Relaxed structures: NbWSSe3

Biaxial strain was applied to NbWSSe3 in the (0001) plane. Positive strain is tensile. The atoms and the rest of the lattice relaxed, so that the only stress is the imposed one.

NbWSSe3 (P3m1), -1% biaxial strain in the (0001) plane, relaxed in PBE+D3(BJ) (VASP):
{"group": "P3m1", "cell": {"a": 3.278, "c": 12.564}, "sites": [["Nb", "1b", "1/3", "2/3", 0.2522], ["S", "1b", "1/3", "2/3", 0.6224], ["Se", "1b", "1/3", "2/3", 0.8783], ["Se", "1c", "2/3", "1/3", 0.1139], ["Se", "1c", "2/3", "1/3", 0.3903], ["W", "1c", "2/3", "1/3", 0.7429]]}

NbWSSe3 (P3m1), -0.5% biaxial strain in the (0001) plane, relaxed in PBE+D3(BJ) (VASP):
{"group": "P3m1", "cell": {"a": 3.294, "c": 12.527}, "sites": [["Nb", "1b", "1/3", "2/3", 0.2518], ["S", "1b", "1/3", "2/3", 0.6229], ["Se", "1b", "1/3", "2/3", 0.8786], ["Se", "1c", "2/3", "1/3", 0.1136], ["Se", "1c", "2/3", "1/3", 0.3898], ["W", "1c", "2/3", "1/3", 0.7433]]}

NbWSSe3 (P3m1), +0.5% biaxial strain in the (0001) plane, relaxed in PBE+D3(BJ) (VASP):
{"group": "P3m1", "cell": {"a": 3.327, "c": 12.502}, "sites": [["Nb", "1b", "1/3", "2/3", 0.2521], ["S", "1b", "1/3", "2/3", 0.6233], ["Se", "1b", "1/3", "2/3", 0.8777], ["Se", "1c", "2/3", "1/3", 0.1146], ["Se", "1c", "2/3", "1/3", 0.3893], ["W", "1c", "2/3", "1/3", 0.743]]}

NbWSSe3 (P3m1), +1% biaxial strain in the (0001) plane, relaxed in PBE+D3(BJ) (VASP):
{"group": "P3m1", "cell": {"a": 3.344, "c": 12.483}, "sites": [["Nb", "1b", "1/3", "2/3", 0.252], ["S", "1b", "1/3", "2/3", 0.6237], ["Se", "1b", "1/3", "2/3", 0.8775], ["Se", "1c", "2/3", "1/3", 0.1148], ["Se", "1c", "2/3", "1/3", 0.389], ["W", "1c", "2/3", "1/3", 0.7431]]}

NbWSSe3 (P3m1), +1% biaxial strain in the (0001) plane, other dimensions held, relaxed in PBE+D3(BJ) (VASP):
{"group": "P3m1", "cell": {"a": 3.344, "c": 12.516}, "sites": [["Nb", "1b", "1/3", "2/3", 0.252], ["S", "1b", "1/3", "2/3", 0.624], ["Se", "1b", "1/3", "2/3", 0.8772], ["Se", "1c", "2/3", "1/3", 0.1151], ["Se", "1c", "2/3", "1/3", 0.3886], ["W", "1c", "2/3", "1/3", 0.7431]]}
